TaSn4S8Se2 (P3m1)

TaSn4S8Se2 was modelled from VSn4S8Se2 (P3m1; itself made from SnS2 by substitution) by replacing V by Ta.

We optimised the atoms and lattice with plane-wave r2SCAN+rVV10 in VASP, keeping the symmetry. We then ran the hybrid HSE06 (VASP) on the result. For comparison we relaxed it with rev-vdW-DF2 (VASP).

Computing times, on virtual CPUs of a shared Intel Xeon server
Method | k-points | One run
r2SCAN+rVV10 (VASP) | 10×10×1 | 4.5 min on 12 CPUs
rev-vdW-DF2 (VASP) | 10×10×1 | 2.8 min on 12 CPUs
OFR2 (VASP) | 10×10×1 | 3.5 min on 2 CPUs
HSE06 (VASP) | 10×10×1 | 40 min on 16 CPUs
One run is the wall time to compute the 15-atom cell from scratch, at fixed geometry with those k-points, plus any analysis of its bands, orbitals and charges, which differs between methods. HSE06 (VASP) takes its exact exchange from every second k-point along each axis.

The formation energy's elemental references include the S8 molecule. HSE06 tends to make a metal's bands too wide and its moments too large, so a GGA is often nearer to measurement. The density of states is a broadened average over interpolated bands, and can be 20% or more from the value at the Fermi level itself.

data_TaSn4S8Se2
_symmetry_space_group_name_H-M 'P3m1'
_symmetry_Int_Tables_number 156
_cell_length_a 3.635
_cell_length_b 3.635
_cell_length_c 30.031
_cell_angle_alpha 90
_cell_angle_beta 90
_cell_angle_gamma 120
loop_
_atom_site_label
_atom_site_fract_x
_atom_site_fract_y
_atom_site_fract_z
S1 0.6667 0.3333 0.1495
S2 0.3333 0.6667 0.2477
S3 0.6667 0.3333 0.3489
S4 0.3333 0.6667 0.4471
S5 0.6667 0.3333 0.5481
S6 0.6667 0.3333 0.7558
S7 0.3333 0.6667 0.8541
S8 0.6667 0.3333 0.9509
Ta1 0 0 0.9969
Se1 0.3333 0.6667 0.0499
Se2 0.3333 0.6667 0.6518
Sn1 0 0 0.1987
Sn2 0 0 0.3981
Sn3 0 0 0.5974
Sn4 0 0 0.805

Property | r2SCAN+rVV10 | HSE06 | rev-vdW-DF2
Formation energy (eV/atom) | −0.641 | n/a | −0.564
Volume per atom (Å³) | 22.91 | n/a | 22.81
Density of states within 0.4 eV of E_F (states/eV per atom) | 0.17 | 0.12 | 0.19

It has no band gap in r2SCAN+rVV10, and the states at the Fermi level are mainly Ta d. It has none in HSE06 either.